Relaxed structures from a DFT study of interstitial P in BeO (P63mc)

They can include metastable forms and reference structures, such as a clean host or a free molecule. Learned potentials proposed many of the starting structures, and made any amorphous part.

A periodic cell (Be52O52P, charge -1), relaxed in r2SCAN with forces of up to 0.14 eV/Å left:
105
Lattice="6.7271 6.991 0 -2.6908 9.3213 0 4.0363 2.3303 8.741" pbc="T T T"
Be -1.351 8.555 0.01
Be 1.347 8.554 0.001
Be 0.029 10.864 0.002
Be 5.388 10.863 0.01
Be 4.043 13.199 0.012
O 5.356 6.094 1.453
O 3.926 8.573 1.463
O 6.811 8.567 1.541
O 1.38 3.898 1.624
O 0.011 6.209 1.638
O 2.7 6.217 1.605
O 1.32 8.555 1.632
O 0.035 10.869 1.634
O 2.716 10.871 1.639
O 1.363 13.175 1.623
O 4.051 13.19 1.646
Be 5.273 7.709 1.702
O -1.365 8.547 1.652
O 5.397 10.846 1.657
Be 4.047 5.41 2.129
Be 2.665 7.781 2.135
Be 2.713 3.103 2.16
Be 1.371 5.449 2.165
Be -0.016 7.763 2.168
Be 4.061 10.047 2.19
Be -1.31 10.097 2.18
Be 1.371 10.102 2.175
Be 6.766 10.1 2.178
Be 2.714 12.417 2.175
Be 5.399 12.413 2.177
Be 4.006 14.77 2.196
P 5.674 7.861 3.531
O 2.741 3.111 3.82
O 4.044 5.348 3.77
O 1.412 5.499 3.82
O -0.022 7.761 3.812
O 2.579 7.823 3.771
O 1.403 10.114 3.828
O 6.887 10.255 3.834
O 2.716 12.418 3.826
O 5.427 12.39 3.822
O 4.088 14.624 3.849
O 5.596 17.111 3.829
O 4.018 10.127 3.86
Be 4.06 3.861 4.344
Be 2.778 6.282 4.348
Be 1.283 8.552 4.338
Be 6.756 13.206 4.342
Be 5.364 15.538 4.348
Be 1.447 3.983 4.359
Be 7.075 8.742 4.435
Be 5.435 10.842 4.358
Be 0.11 10.894 4.367
Be 2.71 10.908 4.373
Be 4.096 13.135 4.371
Be 5.385 6.005 4.469
Be 3.762 8.649 4.542
O 4.65 7.42 4.752
O 4.04 3.873 6.01
O 2.731 6.25 6.019
O 1.307 8.549 6.001
O 6.773 8.57 6.019
O 9.439 8.551 6.021
O 2.676 10.929 6.017
O 5.401 10.869 6.015
O 8.112 10.903 6.019
O 4.092 13.145 6.024
O 6.752 13.207 5.998
O 5.389 15.519 6.005
O 5.467 5.998 6.151
O 3.845 8.732 6.212
Be 5.307 7.731 6.336
Be 2.708 3.108 6.535
Be 8.07 7.743 6.529
Be 1.367 10.099 6.532
Be 6.731 10.101 6.536
Be 2.708 12.444 6.542
Be 5.427 12.407 6.544
Be 8.109 12.462 6.524
Be 6.725 14.759 6.536
Be 4.057 5.413 6.578
Be 2.643 7.801 6.617
Be 4.011 10.193 6.625
Be 4.101 14.683 6.597
O 8.056 7.733 8.146
O 4.031 5.437 8.204
O 6.767 5.406 8.231
O 2.674 7.751 8.247
O 5.371 7.761 8.162
O 6.705 10.09 8.153
O 9.423 10.09 8.189
O 2.715 12.431 8.181
O 5.415 12.425 8.197
O 8.083 12.451 8.159
O 6.74 14.756 8.193
O 8.104 17.068 8.162
O 4.037 10.145 8.256
Be 9.416 8.469 8.623
Be 8.019 10.901 8.624
Be 4.085 3.9 8.687
Be 5.4 6.224 8.701
Be 4.049 8.544 8.709
Be 6.709 8.527 8.677
Be 6.748 13.209 8.734
Be 5.395 15.516 8.731

A periodic cell (Be52O52P, charge +1), relaxed in r2SCAN with forces of up to 0.18 eV/Å left:
105
Lattice="6.7271 6.991 0 -2.6908 9.3213 0 4.0363 2.3303 8.741" pbc="T T T"
Be 1.356 3.892 0.015
Be -0.002 6.213 0.007
Be 1.31 8.547 0.01
Be 0.008 10.859 0.023
Be 2.674 10.918 0.009
Be 5.39 10.891 0.008
Be 1.321 13.172 0.015
Be 4.054 13.188 0.025
Be 4.704 7.46 1.232
O 5.228 5.851 1.387
O 3.734 8.654 1.458
O 2.707 6.243 1.631
O -1.283 8.502 1.613
O 3.991 3.8 1.67
O 1.389 3.946 1.668
O 0.013 6.196 1.658
O 1.283 8.544 1.661
O 6.992 8.751 1.687
O 0.055 10.851 1.675
O 2.698 10.907 1.655
O 5.395 10.862 1.659
O 4.059 13.196 1.67
Be 2.688 3.071 2.212
Be 3.976 5.315 2.172
Be 1.364 5.47 2.192
Be -0.003 7.736 2.187
Be 2.589 7.801 2.186
Be 1.38 10.103 2.195
Be 4.021 10.109 2.159
Be 6.786 10.247 2.231
Be 2.701 12.434 2.196
Be 5.379 12.434 2.196
Be 4.044 14.811 2.206
Be -1.195 10.027 2.255
P 6.039 7.607 2.532
O 1.385 5.462 3.846
O 4.083 5.451 3.833
O 0.016 7.763 3.841
O 2.729 7.786 3.823
O 4.06 10.098 3.817
O 5.406 12.419 3.844
O 2.716 3.116 3.874
O 8.169 7.787 3.934
O 1.384 10.099 3.854
O 6.783 10.139 3.88
O 2.705 12.43 3.856
O 4.061 14.706 3.905
O 5.48 7.88 4.071
Be 1.397 3.927 4.4
Be 4.061 3.878 4.392
Be 2.728 6.238 4.369
Be 1.356 8.543 4.374
Be 4.009 8.605 4.411
Be 0.077 10.892 4.421
Be 2.718 10.883 4.369
Be 5.398 10.886 4.378
Be 4.062 13.171 4.397
Be 6.741 13.21 4.375
Be 5.41 15.51 4.408
Be 5.426 6.109 4.476
Be 6.891 8.649 4.531
O 2.718 6.229 6.013
O 1.358 8.535 6.014
O 4.038 8.555 6.037
O 2.714 10.877 6.016
O 5.387 10.881 6.014
O 4.043 13.19 6.049
O 6.731 13.211 6.017
O 5.39 15.517 6.034
O 4.035 3.883 6.064
O 5.393 6.202 6.065
O 6.763 8.572 6.082
O 9.447 8.557 6.08
O 8.096 10.892 6.062
Be 8.076 7.738 6.548
Be 1.393 10.08 6.536
Be 8.085 12.477 6.528
Be 2.693 3.11 6.569
Be 4.036 5.442 6.58
Be 2.699 7.773 6.569
Be 5.384 7.774 6.571
Be 4.05 10.105 6.564
Be 6.715 10.121 6.557
Be 2.704 12.419 6.57
Be 5.391 12.429 6.565
Be 4.053 14.734 6.588
Be 6.738 14.759 6.564
O 8.008 7.713 8.139
O 4.033 5.439 8.22
O 6.713 5.41 8.227
O 2.701 7.764 8.216
O 5.368 7.76 8.206
O 4.042 10.091 8.196
O 6.674 10.096 8.162
O 2.681 12.418 8.223
O 5.388 12.428 8.217
O 8.065 12.507 8.159
O 6.723 14.778 8.216
O 8.119 17.05 8.159
O 9.366 10.086 8.382
Be 9.415 8.322 8.584
Be 7.884 11.027 8.607
Be 4.082 3.922 8.736
Be 6.697 8.532 8.697
Be 2.71 10.853 8.732

A periodic cell (Be52O52P, charge +3), relaxed in r2SCAN:
105
Lattice="6.7271 6.991 0 -2.6908 9.3213 0 4.0363 2.3303 8.741" pbc="T T T"
Be 1.358 3.884 0.006
Be 2.691 6.229 0.001
Be 1.34 8.557 0.004
Be 2.691 10.876 0.006
Be 1.362 13.21 0.007
P 6.706 6.984 1.054
O -0.012 6.229 1.647
O 1.339 3.868 1.663
O 4.048 3.905 1.672
O 2.71 6.218 1.653
O 1.319 8.547 1.663
O 4.036 8.548 1.666
O -0.001 10.875 1.685
O 2.688 10.875 1.671
O 5.39 10.854 1.653
O 4.035 13.203 1.674
O 5.49 6.281 1.891
O 6.724 8.406 1.881
O -1.473 8.616 1.866
Be 2.701 3.127 2.197
Be 1.345 5.445 2.176
Be 3.965 5.408 2.225
Be 0.067 7.718 2.217
Be 2.672 7.769 2.187
Be 1.366 10.096 2.202
Be 4.027 10.117 2.197
Be 6.726 10.181 2.218
Be 2.681 12.408 2.199
Be 5.397 12.407 2.188
Be 5.189 7.885 2.47
Be -1.168 10.204 2.468
Be 4.035 14.541 2.461
O 1.344 5.448 3.812
O -0.011 7.76 3.83
O 2.69 7.768 3.827
O 6.723 10.094 3.83
O 5.39 12.417 3.829
O 2.7 3.111 3.866
O 4.038 5.444 3.851
O 1.346 10.101 3.875
O 4.035 10.093 3.853
O 2.698 12.426 3.869
O 5.349 7.788 3.982
O 8.105 7.788 3.991
O 4.04 14.728 3.971
Be 1.323 3.913 4.343
Be 1.342 8.511 4.35
Be 2.707 10.867 4.344
Be 4.044 3.902 4.351
Be 2.672 6.222 4.369
Be 3.986 8.556 4.444
Be 0.034 10.898 4.427
Be 5.386 10.877 4.374
Be 4.075 13.165 4.419
Be 6.729 13.193 4.379
Be 5.406 15.51 4.449
Be 5.371 6.21 4.451
Be 6.713 8.581 4.451
O 4.043 3.915 6.042
O 2.681 6.22 6.012
O 1.338 8.488 5.972
O 5.394 10.878 6.014
O 8.027 10.909 5.964
O 4.086 13.207 6.014
O 6.725 13.204 6.022
O 5.394 6.221 6.062
O 4.017 8.531 6.055
O 9.414 8.547 6.097
O 6.708 8.563 6.06
O 2.715 10.862 6.066
O 5.387 15.52 6.058
Be 2.614 3.187 6.389
Be 1.358 9.991 6.395
Be 2.762 12.476 6.4
Be 4.03 5.535 6.514
Be 7.977 7.717 6.526
Be 4.133 10.049 6.511
Be 2.676 7.75 6.571
Be 5.373 7.771 6.595
Be 6.722 10.12 6.572
Be 5.409 12.425 6.572
Be 8.056 12.447 6.552
Be 6.727 14.73 6.574
Be 4.049 14.751 6.587
Be 9.402 8.543 7.984
O 9.329 10.168 8.013
Be 2.724 10.856 8.004
O 2.767 12.475 8.037
O 8.085 16.989 8.027
Be 4.033 3.913 8.07
O 6.74 5.441 8.232
O 4.037 5.452 8.18
O 2.688 7.753 8.218
O 5.383 7.768 8.232
O 8.068 7.769 8.181
O 4.055 10.091 8.173
O 6.718 10.111 8.22
O 5.387 12.43 8.223
O 8.064 12.437 8.21
O 6.729 14.753 8.223
Be 4.028 8.536 8.738
Be 8.04 10.901 8.72
Be 4.068 13.22 8.732
Be 9.407 13.195 8.739
Be 8.074 15.499 8.728

A periodic cell (Be52O52P, charge +5), relaxed in r2SCAN with forces of up to 0.20 eV/Å left:
105
Lattice="6.7271 6.991 0 -2.6908 9.3213 0 4.0363 2.3303 8.741" pbc="T T T"
Be 1.344 3.89 0.017
Be -0.005 6.212 0.012
Be 2.685 6.224 0.012
Be 1.356 8.548 0.02
Be 2.694 10.87 0.029
Be 5.37 10.884 0.014
Be 1.346 13.195 0.018
Be 4.012 8.566 0.095
Be 0.022 10.878 0.108
Be 4.037 13.179 0.102
P 6.724 6.986 0.763
O 1.346 3.865 1.68
O 4.047 3.897 1.721
O -0.012 6.23 1.654
O 2.71 6.221 1.655
O 5.533 6.303 1.742
O 6.725 8.357 1.742
O -1.508 8.637 1.748
O 1.319 8.555 1.684
O 4.031 8.55 1.716
O 2.684 10.876 1.738
O 5.393 10.858 1.659
O 4.028 13.191 1.744
O 0.009 10.884 1.784
Be 2.683 3.139 2.179
Be 1.344 5.455 2.184
Be 3.999 5.453 2.172
Be 0.036 7.728 2.191
Be 2.673 7.763 2.207
Be 1.361 10.078 2.188
Be 4.057 10.103 2.209
Be 6.724 10.152 2.184
Be 2.692 12.418 2.175
Be 5.413 12.406 2.214
Be 5.264 7.838 2.397
Be -1.262 10.148 2.404
Be 4.037 14.633 2.394
O 1.341 5.453 3.833
O 4.06 5.472 3.83
O -0.03 7.765 3.829
O 2.68 7.765 3.845
O 6.727 10.078 3.816
O 5.364 7.777 3.933
O 4.054 10.089 3.87
O 5.404 12.415 3.858
O 4.043 14.74 3.934
O 2.701 3.123 4.027
O 8.076 7.771 3.957
O 1.348 10.097 4.031
O 2.696 12.427 4.035
Be 4.049 3.975 4.229
Be 2.759 10.835 4.238
Be -0.041 10.859 4.332
Be 1.24 3.955 4.351
Be 2.671 6.231 4.375
Be 5.399 6.233 4.438
Be 1.329 8.421 4.363
Be 4.007 8.527 4.425
Be 6.69 8.571 4.437
Be 5.405 10.874 4.387
Be 4.159 13.225 4.417
Be 6.73 13.2 4.405
Be 5.389 15.504 4.446
Be 2.651 3.162 5.901
Be 1.356 10.039 5.911
Be 2.728 12.445 5.91
O 2.67 6.242 6.019
O 1.323 8.517 6.027
O 4.022 8.521 6.043
O 5.422 10.877 6.028
O 8.052 10.902 6.016
O 5.404 6.226 6.052
O 6.7 8.563 6.051
O 4.059 13.189 6.058
O 6.725 13.21 6.063
O 5.368 15.495 6.062
O 4.041 3.909 6.159
O 9.415 8.551 6.151
O 2.701 10.865 6.165
Be 4.026 5.641 6.524
Be 7.891 7.661 6.532
Be 4.214 10.005 6.519
Be 2.667 7.781 6.598
Be 5.372 7.771 6.602
Be 6.75 10.111 6.603
Be 5.405 12.419 6.608
Be 8.063 12.449 6.59
Be 4.026 14.726 6.618
Be 6.717 14.739 6.614
Be 4.039 3.982 7.835
Be 9.341 8.5 7.825
Be 2.779 10.83 7.835
O 4.029 5.486 8.154
O 8.041 7.738 8.158
O 2.659 7.805 8.241
O 5.381 7.768 8.237
O 4.087 10.085 8.15
O 6.771 10.107 8.243
O 8.082 12.407 8.247
O 6.71 5.394 8.271
O 5.355 12.432 8.269
O 6.741 14.779 8.273
O 9.581 10.005 8.436
O 2.539 12.341 8.446
O 8.075 17.271 8.435

A periodic cell (Be52O52P, net moment 1 μB), relaxed in r2SCAN with forces of up to 0.19 eV/Å left:
105
Lattice="6.7271 6.991 0 -2.6908 9.3213 0 4.0363 2.3303 8.741" pbc="T T T"
Be -1.345 8.549 0.001
Be 5.383 10.866 0.011
Be 4.043 13.196 0.01
O 5.356 6.09 1.475
O 3.925 8.577 1.475
O 6.848 8.599 1.531
O 1.389 3.913 1.623
O 0.009 6.211 1.638
O 2.703 6.22 1.616
Be 5.277 7.698 1.597
O 1.322 8.55 1.637
O 0.047 10.87 1.635
O 2.719 10.876 1.644
O 1.362 13.179 1.633
O -1.366 8.55 1.65
O 5.396 10.856 1.659
O 4.05 13.201 1.655
Be 4.033 5.402 2.142
Be 2.663 7.777 2.143
Be 2.715 3.102 2.16
Be 1.368 5.457 2.164
Be -0.015 7.763 2.168
Be -1.279 10.101 2.166
Be 1.379 10.098 2.175
Be 4.052 10.065 2.171
Be 6.786 10.142 2.156
Be 2.71 12.42 2.176
Be 5.394 12.423 2.176
Be 4.009 14.764 2.171
P 5.727 7.961 3.419
O 2.728 3.099 3.825
O 4.013 5.341 3.801
O 1.388 5.494 3.821
O -0.031 7.76 3.817
O 2.596 7.796 3.798
O 1.416 10.103 3.831
O 6.87 10.27 3.83
O 2.719 12.419 3.832
O 5.396 12.425 3.824
O 5.599 17.096 3.834
O 4.052 10.071 3.855
O 4.007 14.749 3.853
Be 1.286 8.544 4.347
Be 6.741 13.21 4.35
Be 4.042 3.836 4.356
Be 1.439 3.983 4.366
Be 2.722 6.248 4.351
Be 7.123 8.765 4.426
Be 0.124 10.882 4.373
Be 2.727 10.89 4.371
Be 5.429 10.872 4.364
Be 4.071 13.178 4.369
Be 5.382 15.546 4.365
Be 5.298 5.937 4.556
O 4.813 7.443 4.613
Be 3.752 8.609 4.563
O 4.036 3.862 6.022
O 2.724 6.239 6.013
O 1.315 8.541 6.006
O 9.444 8.546 6.028
O 6.779 8.567 5.996
O 2.693 10.902 6.012
O 5.395 10.868 6.01
O 8.111 10.896 6.024
O 4.077 13.167 6.014
O 6.744 13.205 6
O 5.379 15.52 6.009
O 5.419 6.024 6.166
O 3.888 8.661 6.178
Be 5.338 7.739 6.392
Be 2.705 3.099 6.547
Be 8.077 7.743 6.535
Be 1.371 10.089 6.536
Be 6.73 10.103 6.535
Be 2.712 12.429 6.54
Be 5.415 12.412 6.544
Be 8.096 12.457 6.529
Be 6.722 14.756 6.544
Be 4.025 5.404 6.6
Be 2.643 7.779 6.619
Be 4.022 10.156 6.612
Be 4.081 14.695 6.604
O 4.026 5.442 8.211
O 6.76 5.409 8.229
O 8.057 7.735 8.152
O 2.676 7.751 8.243
O 5.38 7.766 8.16
O 4.037 10.128 8.241
O 6.705 10.089 8.152
O 9.423 10.087 8.227
O 2.722 12.424 8.176
O 5.41 12.424 8.195
O 8.079 12.452 8.162
O 6.737 14.757 8.197
O 8.103 17.065 8.166
Be 9.418 8.451 8.626
Be 8.004 10.911 8.625
Be 4.105 3.909 8.68
Be 5.403 6.228 8.703
Be 4.048 8.541 8.714
Be 6.714 8.531 8.687
Be 5.38 10.88 8.739
Be 4.069 13.193 8.74
Be 6.741 13.211 8.732
Be 5.391 15.515 8.735

A periodic cell (Be52O52P, charge +4, net moment 1 μB), relaxed in r2SCAN:
105
Lattice="6.7271 6.991 0 -2.6908 9.3213 0 4.0363 2.3303 8.741" pbc="T T T"
Be 1.359 3.891 0.008
Be -0.004 6.2 0.001
Be 2.68 6.226 0.004
Be 1.354 8.553 0.009
Be 4.002 8.575 0.013
Be 0.039 10.889 0.026
Be 2.691 10.874 0.014
Be 5.367 10.88 0.003
Be 1.349 13.194 0.012
Be 4.03 13.16 0.019
P 6.73 6.996 0.985
O 1.347 3.871 1.665
O 4.045 3.901 1.679
O -0.009 6.224 1.651
O 2.707 6.22 1.657
O 1.324 8.548 1.667
O 4.028 8.557 1.673
O 0.012 10.881 1.7
O 2.688 10.876 1.683
O 5.391 10.859 1.657
O 4.03 13.191 1.684
O 5.515 6.296 1.761
O 6.732 8.39 1.764
O -1.482 8.626 1.763
Be 2.701 3.127 2.21
Be 1.345 5.443 2.184
Be 3.933 5.39 2.224
Be 0.103 7.699 2.22
Be 2.672 7.771 2.196
Be 1.374 10.094 2.213
Be 4.028 10.124 2.206
Be 6.729 10.22 2.216
Be 2.677 12.404 2.211
Be 5.396 12.409 2.199
Be 5.193 7.881 2.424
Be -1.163 10.201 2.44
Be 4.034 14.546 2.423
O 1.343 5.443 3.823
O 4.047 5.446 3.843
O -0.014 7.766 3.823
O 2.684 7.771 3.833
O 6.73 10.087 3.818
O 5.388 12.42 3.838
O 2.705 3.112 3.893
O 5.359 7.782 3.934
O 1.347 10.104 3.898
O 4.035 10.097 3.864
O 2.691 12.425 3.898
O 4.039 14.732 3.934
O 8.1 7.783 3.962
Be 4.045 3.907 4.346
Be 2.71 10.863 4.34
Be 1.325 3.911 4.358
Be 2.667 6.229 4.369
Be 5.38 6.217 4.433
Be 1.34 8.514 4.363
Be 3.991 8.55 4.429
Be 6.71 8.577 4.433
Be 0.026 10.893 4.418
Be 5.391 10.878 4.375
Be 4.074 13.169 4.42
Be 6.727 13.193 4.386
Be 5.401 15.506 4.436
O 2.674 6.232 6.008
O 5.4 6.227 6.043
O 1.332 8.511 6.003
O 4.023 8.524 6.042
O 6.702 8.563 6.044
O 5.407 10.878 6.014
O 8.047 10.899 5.998
O 4.067 13.2 6.036
O 6.725 13.206 6.03
O 5.378 15.509 6.045
O 4.04 3.916 6.118
O 9.405 8.543 6.132
O 2.712 10.86 6.123
Be 2.616 3.166 6.4
Be 1.349 10.006 6.403
Be 2.758 12.461 6.399
Be 4.029 5.596 6.511
Be 7.937 7.692 6.519
Be 4.172 10.027 6.509
Be 2.673 7.762 6.575
Be 5.374 7.772 6.591
Be 6.728 10.115 6.578
Be 5.413 12.423 6.58
Be 8.057 12.452 6.563
Be 4.042 14.747 6.591
Be 6.72 14.73 6.582
Be 4.036 3.98 7.939
Be 9.344 8.506 7.943
Be 2.77 10.824 7.939
O 9.395 10.121 8.127
O 2.706 12.437 8.147
O 8.073 17.058 8.133
O 6.726 5.423 8.235
O 4.034 5.492 8.164
O 8.034 7.743 8.168
O 2.677 7.773 8.221
O 5.382 7.768 8.228
O 4.084 10.075 8.164
O 6.737 10.107 8.224
O 5.38 12.427 8.231
O 8.072 12.43 8.217
O 6.726 14.758 8.231

A periodic cell (Be52O52P, charge +5), relaxed in r2SCAN with forces of up to 0.28 eV/Å left:
105
Lattice="6.7271 6.991 0 -2.6908 9.3213 0 4.0363 2.3303 8.741" pbc="T T T"
Be 2.704 10.701 0.017
Be 4.159 13.259 0.01
O 1.346 13.189 1.502
O 1.368 3.889 1.635
O -0.036 6.223 1.593
O 2.692 6.172 1.636
O 5.428 6.232 1.594
O -1.348 8.527 1.619
O 1.353 8.522 1.619
O 4.042 8.522 1.621
O 6.74 8.549 1.621
O 0 10.81 1.593
O 2.695 10.851 1.616
O 5.385 10.864 1.621
O 4.032 13.19 1.615
Be 1.234 5.494 2.026
Be 2.554 2.914 2.1
Be 4.126 5.636 2.102
Be -0.003 7.775 2.145
Be 2.692 7.807 2.171
Be 5.4 7.807 2.16
Be -1.38 10.05 2.152
Be 1.363 10.052 2.169
Be 4.06 10.064 2.168
Be 6.679 10.073 2.173
Be 2.835 12.322 2.203
Be 5.386 12.402 2.158
Be 4.069 14.742 2.165
Be 2.648 4.673 3.314
O 2.7 3.176 3.732
O 3.971 5.376 3.733
O 1.393 5.398 3.788
O 0.009 7.749 3.801
O 5.37 7.739 3.799
O 2.69 7.786 3.81
O 8.076 7.768 3.801
O 1.34 10.105 3.798
O 4.037 10.083 3.804
O 6.7 10.069 3.811
O 2.72 12.4 3.789
O 5.4 12.41 3.798
O 4.025 14.74 3.804
Be 5.425 6.236 4.341
Be 6.7 8.518 4.332
Be 1.343 8.562 4.328
Be 0.01 10.809 4.339
Be 4.073 13.178 4.335
Be 6.685 13.21 4.335
Be 5.387 15.522 4.272
Be 4.184 3.786 4.441
Be 4.047 8.557 4.355
Be 2.709 10.828 4.356
Be 5.351 10.858 4.354
Be 2.666 6.386 4.472
Be 7.9 10.792 4.472
O 4.048 3.868 5.994
O 2.693 6.213 6.015
O 5.375 6.192 5.972
O 1.342 8.539 5.985
O 4.036 8.531 5.997
O 6.722 8.523 5.992
O 9.415 8.545 5.969
O 2.692 10.864 5.987
O 5.387 10.86 5.994
O 8.063 10.855 6.015
O 4.046 13.19 5.987
O 6.739 13.191 5.975
O 5.382 15.524 5.96
Be 8.07 7.773 6.325
Be 4.025 14.731 6.326
Be 6.746 14.74 6.33
Be 2.695 3.099 6.534
Be 4.037 5.424 6.536
Be 2.695 7.782 6.542
Be 5.365 7.763 6.505
Be 1.364 10.093 6.505
Be 4.039 10.089 6.519
Be 6.702 10.076 6.546
Be 2.708 12.395 6.535
Be 5.391 12.396 6.509
Be 8.072 12.416 6.546
O 4.049 5.432 8.179
O 6.799 5.468 8.193
O 8.075 7.67 8.195
O 2.672 7.756 8.178
O 5.374 7.754 8.187
O 4.039 10.09 8.171
O 6.739 10.061 8.19
O 9.43 10.087 8.169
O 2.699 12.421 8.174
O 5.395 12.401 8.173
O 8.071 12.412 8.18
O 6.654 14.785 8.186
O 8.082 17.078 8.17
Be 4.049 3.887 8.716
Be 5.26 6.264 8.728
Be 4.002 8.561 8.678
Be 6.618 8.595 8.726
Be 9.574 8.627 8.729
Be 5.38 10.833 8.711
Be 2.715 10.862 8.706
Be 8.087 10.85 8.72
Be 4.041 13.016 8.727
Be 9.404 13.192 8.72
P 5.387 15.518 8.678

A periodic cell (Be52O52P, charge +3), relaxed in r2SCAN:
105
Lattice="6.7271 6.991 0 -2.6908 9.3213 0 4.0363 2.3303 8.741" pbc="T T T"
Be -0.066 1.577 0.015
Be -0.011 6.15 0.021
Be 5.315 6.22 0.017
Be 2.773 10.92 0.044
Be 1.338 13.232 0
Be 4.022 13.183 0.02
Be 0.127 10.991 0.148
Be 1.507 8.612 0.154
Be -1.59 8.416 0.33
O 1.353 3.899 1.629
O 0.002 6.226 1.644
O 2.673 6.225 1.642
O 6.73 8.538 1.637
O 4.029 3.897 1.667
O 5.365 6.219 1.654
O 1.342 8.537 1.716
O 4.033 8.541 1.662
O -0.013 10.896 1.713
O 5.401 10.875 1.654
O 4.032 13.222 1.681
O -1.381 8.535 1.814
O 2.725 10.899 1.883
Be 4.125 10.055 2.134
Be 2.683 12.526 2.147
Be 2.667 3.139 2.204
Be 1.344 5.44 2.19
Be 4.008 5.472 2.174
Be 2.686 7.742 2.208
Be 5.393 7.757 2.178
Be 1.264 10.06 2.21
Be 6.768 10.093 2.156
Be 5.403 12.441 2.158
Be -0.001 7.741 2.261
Be -1.367 10.122 2.256
Be 3.981 14.775 2.26
Be 2.67 10.866 3.683
O 2.668 3.114 3.831
O 1.338 5.433 3.846
O 4.014 5.476 3.819
O 2.664 7.75 3.835
O 5.398 7.754 3.814
O 6.771 10.082 3.781
O 5.417 12.452 3.785
O 4.026 14.796 3.847
O 0.003 7.766 3.886
O 8.08 7.783 3.874
O 1.328 10.093 3.85
O 4.051 10.079 3.927
O 2.679 12.456 3.94
Be 5.535 10.934 4.245
Be 3.88 3.984 4.303
Be 4.03 8.367 4.298
Be 4.164 13.295 4.279
Be 1.339 3.887 4.38
Be 2.656 6.213 4.39
Be 5.376 6.22 4.386
Be 1.337 8.541 4.407
Be 6.736 8.544 4.376
Be -0.009 10.888 4.4
Be 6.754 13.216 4.402
Be 5.391 15.561 4.404
Be 4.125 10.005 5.591
Be 2.642 12.553 5.61
O 5.47 10.825 5.845
O 3.996 3.915 5.95
O 4.028 8.509 5.946
O 4.033 13.295 5.879
O 2.673 6.221 6.037
O 5.369 6.229 6.026
O 6.724 8.542 6.02
O 9.427 8.55 6.043
O 8.075 10.873 6.033
O 5.383 15.544 6.049
O 1.339 8.554 6.054
O 6.701 13.189 6.06
O 2.712 10.893 6.177
Be 5.382 7.777 6.549
Be 6.746 10.079 6.537
Be 5.342 12.397 6.534
Be 4.024 14.792 6.544
Be 2.684 3.11 6.555
Be 4.032 5.455 6.551
Be 2.679 7.768 6.56
Be 8.054 7.771 6.562
Be 1.247 10.05 6.614
Be 8.064 12.425 6.573
Be 6.708 14.743 6.579
P 3.67 11.427 7.388
O 4.05 5.413 8.199
O 6.728 5.422 8.21
O 2.691 7.774 8.217
O 5.353 7.788 8.193
O 8.041 7.777 8.212
O 6.701 10.119 8.209
O 9.419 10.099 8.206
O 8.09 12.436 8.251
O 6.731 14.762 8.257
O 8.014 17.068 8.263
O 3.897 10.178 8.368
O 2.713 12.28 8.357
O 5.489 12.496 8.429
Be 5.382 6.219 8.73
Be 6.698 8.548 8.739
Be 8.079 10.873 8.736
Be 9.441 13.201 8.731

A periodic cell (Be52O52P, charge +3), relaxed in r2SCAN with forces of up to 0.15 eV/Å left:
105
Lattice="6.7271 6.991 0 -2.6908 9.3213 0 4.0363 2.3303 8.741" pbc="T T T"
Be 0.023 1.593 0.02
Be 1.336 3.915 0.041
Be 5.435 6.252 0.021
Be -1.332 8.567 0.002
Be 4.102 8.561 0.004
Be 5.356 10.851 0.028
Be 1.373 13.243 0.025
Be 4.01 13.268 0.013
Be -0.262 6.076 0.075
Be 2.878 6.096 0.1
Be 1.777 9.019 0.474
O 1.306 7.852 1.346
O 1.345 3.901 1.672
O 4.074 3.935 1.687
O -0.119 6.074 1.681
O 2.788 6.096 1.692
O 5.419 6.257 1.672
O -1.289 8.585 1.657
O 3.972 8.565 1.652
O 6.742 8.57 1.673
O 5.352 10.848 1.681
O 0.074 11.016 1.723
O 2.724 11.104 1.748
O 4.052 13.277 1.672
Be 1.319 5.423 2.218
Be -0.055 7.637 2.166
Be 2.711 7.616 2.196
Be 5.391 7.785 2.207
Be -1.41 10.092 2.236
Be 6.732 10.118 2.221
P 1.425 10.248 2.168
Be 4.072 14.817 2.212
Be 2.701 3.294 2.261
Be 4.117 5.454 2.255
Be 4.119 10.069 2.261
Be 5.314 12.389 2.258
Be 2.737 12.647 2.282
O 0.014 7.798 3.808
O 2.669 7.792 3.809
O 5.381 7.811 3.842
O 8.087 7.822 3.845
O 1.36 10.24 3.778
O 2.699 3.189 3.874
O 1.339 5.476 3.85
O 4.066 5.482 3.883
O 4.027 10.129 3.864
O 6.728 10.136 3.864
O 5.362 12.449 3.891
O 2.713 12.517 3.897
O 4.06 14.816 3.86
Be 1.334 3.94 4.401
Be 4.051 3.956 4.446
Be 2.699 6.223 4.388
Be 5.4 6.263 4.405
Be 1.343 8.471 4.391
Be 4.028 8.557 4.378
Be 6.713 8.588 4.391
Be 5.393 10.904 4.415
Be -0.084 11.001 4.429
Be 2.789 11.004 4.442
Be 6.719 13.223 4.386
Be 4.061 13.282 4.431
Be 5.395 15.58 4.381
O 2.685 6.239 6.026
O 4.02 8.547 6.009
O 1.345 8.595 5.989
O 6.731 8.584 6.042
O 9.425 8.596 6.023
O 2.685 10.927 6.026
O 8.075 10.914 6.042
O 6.729 13.244 6.044
O 5.392 15.584 6.02
O 4.048 3.934 6.072
O 5.393 6.271 6.063
O 5.368 10.898 6.064
O 4.054 13.258 6.08
Be 2.67 7.778 6.54
Be 5.38 7.816 6.53
Be 8.087 7.805 6.549
Be 3.993 10.095 6.526
Be 6.74 10.141 6.526
Be 8.079 12.458 6.545
Be 6.723 14.819 6.53
Be 2.705 3.157 6.577
Be 4.043 5.488 6.579
Be 1.345 10.144 6.561
Be 5.387 12.45 6.551
Be 2.699 12.482 6.582
Be 4.047 14.826 6.566
O 3.899 9.96 8.143
O 4.043 5.491 8.239
O 6.729 5.52 8.238
O 2.579 7.709 8.195
O 8.141 7.781 8.204
O 6.736 10.13 8.21
O 9.442 10.135 8.23
O 8.049 12.435 8.234
O 2.731 12.467 8.243
O 6.729 14.837 8.195
O 8.082 17.131 8.208
O 5.381 7.928 8.278
O 5.424 12.536 8.274
Be 5.299 9.579 8.621
Be 6.797 13.348 8.597
Be 4.03 13.295 8.65
